Relaxed structures: Sn3ZnO4

In Sn3ZnO4, every Zn atom was replaced by Mg, Cu or Cd. Each began in the structure of Sn3ZnO4, and the atoms and the lattice relaxed within its symmetry.

Sn3CuO4 (P4mm), relaxed in rVV10:
{"group": "P4mm", "cell": {"a": 3.884, "c": 9.185}, "sites": [["Cu", "1a", 0, 0, 0.0698], ["O", "2c", 0, 0.5, 0.0306], ["O", "2c", 0, 0.5, 0.4925], ["Sn", "1a", 0, 0, 0.6181], ["Sn", "1b", 0.5, 0.5, 0.3624], ["Sn", "1b", 0.5, 0.5, 0.9036]]}

Sn3CdO4 (P4mm), held on the lattice of Sn3ZnO4, relaxed in rVV10:
{"group": "P4mm", "cell": {"a": 3.909, "c": 9.479}, "sites": [["Cd", "1a", 0, 0, 0.1118], ["O", "2c", 0, 0.5, 0.0021], ["O", "2c", 0, 0.5, 0.4946], ["Sn", "1a", 0, 0, 0.6248], ["Sn", "1b", 0.5, 0.5, 0.3788], ["Sn", "1b", 0.5, 0.5, 0.8913]]}
